Ca2HfTiO6 (P4/mmm)

This crystal was modelled from Ba2HfTiO6 (P4/mmm; itself made from BaTiO3 by substitution) by replacing Ba by Ca.

Structure relaxed by r2SCAN in our DFT code. Also run on that structure: the hybrid HSE06 (VASP). Relaxed separately: PBEsol (our DFT code) and the machine-learned potential MACE-MPA-0.

Computing times, on virtual CPUs of a shared Intel Xeon (Granite Rapids) server
Method | k-points | One run
r2SCAN (our DFT code) | 6×6×3 | 18 s on 1 CPU
r2SCAN (VASP) | 6×6×3 | not given
PBEsol (our DFT code) | 6×6×3 | 9.6 s on 1 CPU
SCAN (VASP) | 6×6×3 | not given
HSE06 (VASP) | 3×3×2 | not given
MACE-MPA-0 | n/a | under 1 s on 1 CPU
One run is the wall time to compute the 10-atom cell from scratch, at fixed geometry with those k-points, plus any analysis of its bands, orbitals and charges, which differs between methods.

A machine-learned potential finds that this structure, once disturbed, distorts and gains at least 120 meV per atom.

The crystal is tetragonal (P4/mmm). Its primitive cell in POSCAR format:
Ca2HfTiO6
1.0
3.9889 0 0
0 3.9889 0
0 0 7.9055
O Ti Ca Hf
6 1 2 1
Direct
0.5 0 0
0 0.5 0
0 0 0.2389
0.5 0 0.5
0 0.5 0.5
0 0 0.7611
0 0 0
0.5 0.5 0.233
0.5 0.5 0.767
0 0 0.5

Hf has 6 O at 1.99 to 2.06 Å; Ti has 6 O at 1.89 to 1.99 Å.

At 0 K, r2SCAN finds it unstable, with imaginary vibration at the zone centre (down to 189i cm⁻¹).

Property | Method and value
Band gap (eV) | r2SCAN gives 2.13, HSE06 gives 3.16, PBEsol gives 1.69
Formation energy (eV/atom) | r2SCAN gives −3.407, PBEsol gives −3.193, MACE-MPA-0 gives −3.301
Volume per atom (Å³) | r2SCAN gives 12.58, PBEsol gives 12.49, MACE-MPA-0 gives 12.86
Mean electronic permittivity | PBEsol gives 5.28
Highest TO phonon at Γ (cm⁻¹) | r2SCAN gives 841, PBEsol gives 830, MACE-MPA-0 gives 824

In r2SCAN the gap is indirect; the valence edge is mainly O p; the conduction edge is mainly Ti d.